BiIn2ScTe6 (Cm)

BiIn2ScTe6 was derived from BiIn2SbTe6 (Cm; itself made from Sb2Te3 by substitution) by replacing Sb by Sc.

Our DFT code relaxed the cell in r2SCAN+D3(BJ), with our DFT code's soft PAW datasets, plane waves to 500 eV, Gaussian smearing of 0.1 eV. A copy was also relaxed with the hybrid HSE06+D3(BJ) (our DFT code) and rVV10 (our DFT code).

Computing times, on virtual CPUs of a shared AMD EPYC server
Method | k-points | One run
r2SCAN+D3(BJ) (our DFT code) | 7×4×7 | 2.5 min on 2 CPUs
rVV10 (our DFT code) | 7×4×7 | 1.7 min on 2 CPUs
r2SCAN+rVV10 (VASP) | 7×4×7 | not given
HSE06+D3(BJ) (our DFT code) | 7×4×7 | 2.3 min on 12 CPUs
One run is the wall time to compute the 10-atom cell from scratch, at fixed geometry with those k-points, plus any analysis of its bands, orbitals and charges, which differs between methods.

Spin-orbit coupling is left out of the properties listed below, though the crystal holds Bi and Te. HSE06+D3(BJ) (our DFT code): In tests on layered crystals, this functional made a layer's own lattice about 1% too small, and put the layers about 3% too close.

The crystal is monoclinic (Cm). Its primitive cell in fractional coordinates:
a, b, c = 4.227, 7.435, 10.636 Å; α, β, γ = 98.66°, 101.46°, 90°
In 0.3897 0.8227 0.7794
In 0.1017 0.686 0.2035
Sc 0.9126 0.2997 0.8253
Te 0.1782 0.3942 0.3565
Te 0.3286 0.1361 0.6573
Te 0.9895 0.9868 0.979
Te 0.6725 0.8864 0.345
Te 0.8336 0.5931 0.6672
Te 0.5004 0.5008 0.0008
Bi 0.5931 0.1943 0.1861

Band gap (eV): r2SCAN+D3(BJ) gives 0.36, HSE06+D3(BJ) gives 0.38, rVV10 gives 0.00
Formation energy (eV/atom): r2SCAN+D3(BJ) gives −0.585, HSE06+D3(BJ) gives −0.566, rVV10 gives −0.433
Volume per atom (Å³): r2SCAN+D3(BJ) gives 32.37, HSE06+D3(BJ) gives 29.97, rVV10 gives 33.36
Harmonic-mean electron mass (m_e): r2SCAN+D3(BJ) gives 0.272, HSE06+D3(BJ) gives 0.197

In r2SCAN+D3(BJ) the valence edge is mainly Te p; the conduction edge is mainly Te p and In s.

At 0 K, r2SCAN+D3(BJ) finds a vibration that is very soft or unstable.